KNaTaNbO6 (Pmm2)

This crystal was modelled from K2TaNbO6 (P4mm; itself made from KNbO3 by substitution) by replacing 50% of the K by Na in an ordered pattern.

Structure relaxed by PBE in the program VASP. Also run on that structure: the hybrid HSE06@PBE (GPAW) and r2SCAN (VASP). Relaxed separately: the machine-learned potential MACE-MPA-0.

Computing times, on virtual CPUs of a shared server
Method | k-points | One run
PBE (VASP) | 5×5×7 | not given
r2SCAN (VASP) | 5×5×7 | not given
HSE06@PBE (GPAW) | 3×3×4 | 2.8 min on 4 CPUs
MACE-MPA-0 | n/a | under 1 s on 1 CPU
One run is the wall time to compute the 10-atom cell from scratch, at fixed geometry with those k-points, plus any analysis of its bands, orbitals and charges, which differs between methods.

The crystal is orthorhombic (Pmm2). Its primitive cell in fractional coordinates:
a, b, c = 5.643, 5.641, 4.062 Å; α, β, γ = 90°, 90°, 90°
O 0.2482 0.7477 0.0299
O 0.7518 0.7477 0.0299
O 0 0 0.5271
O 0.7518 0.2523 0.0299
O 0.2482 0.2523 0.0299
O 0.5 0.5 0.5298
Na 0 0.5 0.4602
K 0.5 0 0.5076
Nb 0.5 0.5 0.9872
Ta 0 0 0.9988

Ta has 6 O at 1.92 to 2.15 Å; Nb has 6 O at 1.86 to 2.20 Å.

Property | PBE | HSE06@PBE | MACE-MPA-0 | r2SCAN
Band gap (eV) | 1.88 | 3.73 | n/a | 2.27
Formation energy (eV/atom) | −2.602 | n/a | −2.694 | n/a
Volume per atom (Å³) | 12.93 | n/a | 13.14 | n/a

In PBE the gap is nearly direct; the valence edge is mainly O p; the conduction edge is mainly Nb d and Ta d.

At 0 K, MACE-MPA-0 finds a vibration that is very soft or unstable.